Relaxed structures: Mg8YZn4

One point defect at a time was put into Mg8YZn4: Mg vacancy (site 2 of 4); Y vacancy. The perfect cell has 52 atoms. Its lattice was held, and the atoms relaxed.

Mg8YZn4 (C2/m), relaxed in r2SCAN:
{"group": "C2/m", "cell": {"a": 11.12, "b": 9.725, "c": 5.431, "beta": 119.13}, "sites": [["Mg", "4g", 0, 0.3468, 0], ["Mg", "4h", 0, 0.2133, 0.5], ["Mg", "4i", 0.1531, 0.5, 0.6537], ["Mg", "4i", 0.2128, 0, 0.7131], ["Y", "2a", 0, 0, 0], ["Zn", "4e", 0.25, 0.25, 0], ["Zn", "4f", 0.25, 0.25, 0.5]]}

Mg8YZn4 (C2/m), relaxed in PBEsol:
{"group": "C2/m", "cell": {"a": 11.07, "b": 9.684, "c": 5.406, "beta": 119.12}, "sites": [["Mg", "4g", 0, 0.3462, 0], ["Mg", "4h", 0, 0.2127, 0.5], ["Mg", "4i", 0.1538, 0.5, 0.6544], ["Mg", "4i", 0.2122, 0, 0.7125], ["Y", "2a", 0, 0, 0], ["Zn", "4e", 0.25, 0.25, 0], ["Zn", "4f", 0.25, 0.25, 0.5]]}

Mg8YZn4 (C2/m), relaxed in r2SCAN+D3(BJ):
{"group": "C2/m", "cell": {"a": 11.026, "b": 9.642, "c": 5.387, "beta": 119.14}, "sites": [["Mg", "4g", 0, 0.347, 0], ["Mg", "4h", 0, 0.2132, 0.5], ["Mg", "4i", 0.1529, 0.5, 0.6535], ["Mg", "4i", 0.2128, 0, 0.713], ["Y", "2a", 0, 0, 0], ["Zn", "4e", 0.25, 0.25, 0], ["Zn", "4f", 0.25, 0.25, 0.5]]}

A neutral Mg vacancy (site 2 of 4) in Mg8YZn4 (C2/m), 52-atom cell, relaxed in r2SCAN:
51
Lattice="0 -0.0099 10.862 0 9.718 -5.4396 -9.7253 -0.005 5.431" pbc="T T T"
Y 0 9.715 -5.438
Mg 0 7.622 -2.707
Zn -2.419 7.266 -1.357
Mg -2.786 4.822 -0.005
Mg 0 6.197 -0.009
Mg -4.86 6.914 -0.008
Mg -3.357 9.702 -0.009
Zn -7.303 7.305 1.339
Zn -2.421 7.263 1.346
Zn -2.474 2.436 1.353
Mg 0 2.178 2.566
Mg -2.033 0.016 2.71
Mg -4.862 1.478 2.711
Y -4.863 4.844 2.711
Mg -8.225 4.87 2.683
Mg -1.502 4.867 2.737
Mg 0 7.616 2.699
Mg -4.864 8.22 2.711
Zn -7.251 2.434 4.073
Zn -2.394 2.413 4.073
Zn -7.306 7.261 4.074
Zn -2.424 7.304 4.078
Mg -6.347 0 5.432
Y 0 0.013 5.429
Mg -4.837 2.781 5.431
Mg 0 3.351 5.432
Mg -6.939 4.817 5.426
Mg -2.786 4.855 5.426
Mg 0 6.328 5.426
Mg -4.865 6.909 5.423
Mg -6.368 9.697 5.422
Zn -7.251 2.431 6.784
Zn -2.397 2.412 6.787
Zn -7.305 7.258 6.777
Zn -2.423 7.3 6.77
Mg -7.692 0.011 8.141
Mg -4.863 1.473 8.142
Y -4.862 4.839 8.142
Mg -1.5 4.865 8.114
Mg -4.862 8.215 8.142
Mg -2.033 0.011 8.152
Mg -8.223 4.862 8.168
Mg 0 2.174 8.291
Zn -7.331 2.409 9.504
Zn -2.475 2.429 9.504
Zn -7.301 7.299 9.509
Mg -3.378 -0.004 10.863
Mg -4.889 2.776 10.862
Mg -6.939 4.85 10.857
Zn -7.328 2.407 12.218
Mg -7.692 0.006 13.583

A neutral Mg vacancy (site 2 of 4) in Mg8YZn4 (C2/m), 52-atom cell, relaxed in PBEsol:
51
Lattice="0 -0.0108 10.812 0 9.6763 -5.4154 -9.6839 -0.0054 5.406" pbc="T T T"
Mg 0 7.59 -2.692
Zn -2.409 7.237 -1.351
Mg -2.777 4.802 -0.005
Mg 0 6.164 -0.009
Mg -4.84 6.877 -0.009
Mg -3.334 9.66 -0.01
Zn -2.47 2.425 1.344
Zn -2.41 7.234 1.338
Zn -7.273 7.274 1.333
Mg 0 2.178 2.519
Mg -2.012 0.017 2.697
Mg -4.842 1.477 2.699
Mg -8.183 4.848 2.675
Y -4.843 4.823 2.698
Mg -1.502 4.846 2.72
Mg 0 7.585 2.683
Mg -4.843 8.179 2.698
Zn -7.212 2.423 4.055
Zn -2.378 2.401 4.053
Zn -7.275 7.232 4.055
Zn -2.412 7.273 4.059
Mg -6.324 0 5.406
Y 0 0.013 5.404
Mg -4.81 2.775 5.406
Mg 0 3.323 5.407
Mg -6.907 4.797 5.401
Mg -2.775 4.832 5.401
Mg 0 6.3 5.4
Mg -4.844 6.872 5.397
Y 0 9.643 5.398
Mg -6.35 9.655 5.396
Zn -7.274 7.229 6.744
Zn -2.411 7.269 6.739
Zn -7.213 2.42 6.75
Zn -2.38 2.399 6.757
Mg -7.671 0.011 8.103
Mg -2.013 0.011 8.114
Mg -4.842 1.472 8.105
Mg -8.182 4.841 8.126
Y -4.841 4.817 8.104
Mg -1.501 4.843 8.081
Mg -4.841 8.173 8.104
Mg 0 2.173 8.286
Zn -7.306 2.396 9.459
Zn -2.472 2.418 9.461
Zn -7.272 7.267 9.465
Mg -3.359 -0.006 10.812
Mg -4.874 2.769 10.812
Mg -6.909 4.827 10.807
Zn -7.304 2.394 12.163
Mg -7.671 0.006 13.52

A neutral Mg vacancy (site 2 of 4) in Mg8YZn4 (C2/m), 52-atom cell, relaxed in r2SCAN+D3(BJ):
51
Lattice="0 -0.0102 10.7741 0 9.6356 -5.396 -9.6422 -0.0051 5.387" pbc="T T T"
Mg 0 7.557 -2.685
Zn -2.397 7.205 -1.346
Y 0 0.008 0.001
Mg -2.76 4.781 -0.005
Mg 0 6.126 -0.008
Mg -4.817 6.855 -0.008
Mg -3.33 9.621 -0.01
Zn -2.446 2.414 1.338
Zn -7.238 7.241 1.33
Zn -2.399 7.201 1.335
Mg 0 2.16 2.544
Mg -2.015 0.015 2.688
Mg -4.821 1.465 2.69
Mg -8.156 4.827 2.662
Y -4.821 4.804 2.689
Mg -1.488 4.826 2.715
Mg 0 7.552 2.677
Mg -4.822 8.153 2.689
Zn -7.196 2.411 4.044
Zn -2.376 2.395 4.038
Zn -7.245 7.2 4.041
Zn -2.405 7.241 4.044
Mg -6.292 -0.001 5.388
Y 0 0.009 5.385
Mg -4.797 2.759 5.387
Mg 0 3.323 5.388
Mg -6.882 4.776 5.382
Mg -2.763 4.813 5.382
Mg 0 6.276 5.382
Mg -4.825 6.85 5.379
Mg -6.312 9.616 5.378
Zn -7.196 2.409 6.725
Zn -2.378 2.392 6.733
Zn -7.243 7.196 6.722
Zn -2.404 7.236 6.717
Mg -1.487 4.822 8.049
Mg -7.627 0.01 8.075
Mg -2.015 0.01 8.085
Mg -4.821 1.46 8.077
Mg -8.154 4.821 8.102
Y -4.821 4.799 8.076
Mg -4.82 8.148 8.076
Mg 0 2.156 8.223
Zn -7.266 2.39 9.425
Zn -2.446 2.406 9.431
Zn -7.238 7.236 9.431
Mg -3.351 -0.006 10.775
Mg -4.846 2.753 10.774
Mg -6.879 4.808 10.769
Zn -7.265 2.387 12.12
Mg -7.627 0.005 13.472

A neutral Y vacancy in Mg8YZn4 (C2/m), 52-atom cell, relaxed in r2SCAN:
{"group": "C2/m", "cell": {"a": 10.862, "b": 19.451, "c": 11.12, "beta": 119.13}, "sites": [["Mg", "4g", 0, 0.1659, 0], ["Mg", "4g", 0, 0.3243, 0], ["Mg", "4h", 0, 0.0765, 0.5], ["Mg", "4h", 0, 0.4236, 0.5], ["Mg", "4i", 0.1431, 0.5, 0.7886], ["Mg", "4i", 0.1447, 0, 0.7888], ["Mg", "4i", 0.1665, 0, 0.3324], ["Mg", "4i", 0.1756, 0.5, 0.3515], ["Mg", "8j", 0.1435, 0.2499, 0.2871], ["Mg", "8j", 0.1733, 0.25, 0.8474], ["Mg", "8j", 0.2488, 0.3936, 0], ["Mg", "8j", 0.2498, 0.1432, 0.4998], ["Y", "2b", 0, 0.5, 0], ["Y", "4h", 0, 0.25, 0.5], ["Zn", "8j", 0.0013, 0.3759, 0.2484], ["Zn", "8j", 0.0019, 0.1285, 0.7432], ["Zn", "8j", 0.2404, 0.3714, 0.7426], ["Zn", "8j", 0.2475, 0.3759, 0.2485]]}

A neutral Y vacancy in Mg8YZn4 (C2/m), 52-atom cell, relaxed in PBEsol:
{"group": "C2/m", "cell": {"a": 10.812, "b": 19.368, "c": 11.07, "beta": 119.12}, "sites": [["Mg", "4g", 0, 0.1647, 0], ["Mg", "4g", 0, 0.3243, 0], ["Mg", "4h", 0, 0.0768, 0.5], ["Mg", "4h", 0, 0.4233, 0.5], ["Mg", "4i", 0.143, 0.5, 0.7891], ["Mg", "4i", 0.1451, 0, 0.7893], ["Mg", "4i", 0.1655, 0, 0.3304], ["Mg", "4i", 0.1755, 0.5, 0.3513], ["Mg", "8j", 0.1438, 0.25, 0.2876], ["Mg", "8j", 0.1729, 0.25, 0.8469], ["Mg", "8j", 0.2484, 0.3937, 0], ["Mg", "8j", 0.2499, 0.1434, 0.4999], ["Y", "2b", 0, 0.5, 0], ["Y", "4h", 0, 0.25, 0.5], ["Zn", "8j", 0.0016, 0.3759, 0.2482], ["Zn", "8j", 0.0019, 0.1286, 0.743], ["Zn", "8j", 0.2401, 0.3713, 0.7424], ["Zn", "8j", 0.2473, 0.3759, 0.2485]]}

A neutral Y vacancy in Mg8YZn4 (C2/m), 52-atom cell, relaxed in r2SCAN+D3(BJ):
{"group": "C2/m", "cell": {"a": 10.774, "b": 19.284, "c": 11.026, "beta": 119.14}, "sites": [["Mg", "4g", 0, 0.1655, 0], ["Mg", "4g", 0, 0.3241, 0], ["Mg", "4h", 0, 0.0764, 0.5], ["Mg", "4h", 0, 0.4237, 0.5], ["Mg", "4i", 0.1436, 0.5, 0.789], ["Mg", "4i", 0.1446, 0, 0.7892], ["Mg", "4i", 0.1662, 0, 0.3318], ["Mg", "4i", 0.1758, 0.5, 0.3519], ["Mg", "8j", 0.1435, 0.2499, 0.2871], ["Mg", "8j", 0.1734, 0.25, 0.8476], ["Mg", "8j", 0.2491, 0.3937, 0], ["Mg", "8j", 0.2499, 0.1432, 0.4999], ["Y", "2b", 0, 0.5, 0], ["Y", "4h", 0, 0.25, 0.5], ["Zn", "8j", 0.0012, 0.3758, 0.2485], ["Zn", "8j", 0.0016, 0.1284, 0.7434], ["Zn", "8j", 0.241, 0.3715, 0.7428], ["Zn", "8j", 0.2477, 0.3758, 0.2486]]}
